Relaxed structures: HfZrN2

One point defect at a time was put into HfZrN2: N vacancy (next to 4 Hf and 2 Zr); Zr vacancy; N interstitial. The perfect cell has 32 atoms. Its lattice was held, and the atoms relaxed.

A neutral N vacancy (next to 4 Hf and 2 Zr) in HfZrN2 (P4/mmm), 32-atom cell, relaxed in PBE (VASP):
{"group": "I4/mmm", "cell": {"a": 9.125, "c": 9.142}, "sites": [["Hf", "8i", 0, 0.254, 0], ["Hf", "8j", 0, 0.2486, 0.5], ["N", "2b", 0, 0, 0.5], ["N", "4c", 0, 0.5, 0], ["N", "8h", 0.2474, 0.2474, 0.5], ["N", "16n", 0, 0.2514, 0.2512], ["Zr", "4d", 0, 0.5, 0.25], ["Zr", "4e", 0, 0, 0.2455], ["Zr", "8f", 0.25, 0.25, 0.25]]}

A neutral Zr vacancy in HfZrN2 (P4/mmm), 32-atom cell, relaxed in PBE (VASP):
{"group": "I4/mmm", "cell": {"a": 9.125, "c": 9.142}, "sites": [["Hf", "16n", 0, 0.2459, 0.2547], ["N", "4d", 0, 0.5, 0.25], ["N", "4e", 0, 0, 0.2459], ["N", "8f", 0.25, 0.25, 0.25], ["N", "8i", 0, 0.2499, 0], ["N", "8j", 0, 0.2549, 0.5], ["Zr", "2a", 0, 0, 0], ["Zr", "4c", 0, 0.5, 0], ["Zr", "8h", 0.2463, 0.2463, 0.5]]}

A neutral N interstitial in HfZrN2 (P4/mmm), 32-atom cell, relaxed in PBE (VASP):
{"group": "Fmm2", "cell": {"a": 12.905, "b": 12.905, "c": 9.142}, "sites": [["Hf", "8c", 0, 0.1251, 0.3798], ["Hf", "8c", 0, 0.1278, 0.8716], ["Hf", "16e", 0.2476, 0.1265, 0.3748], ["N", "4a", 0, 0, 0.9934], ["N", "8c", 0, 0.1248, 0.6294], ["N", "8c", 0, 0.1426, 0.1478], ["N", "8d", 0.1239, 0, 0.3715], ["N", "8d", 0.1482, 0, 0.8562], ["N", "16e", 0.1234, 0.2477, 0.8754], ["N", "16e", 0.2479, 0.1233, 0.1243], ["Zr", "8d", 0.125, 0, 0.1247], ["Zr", "8d", 0.1256, 0, 0.6225], ["Zr", "16e", 0.1265, 0.2486, 0.6254]]}
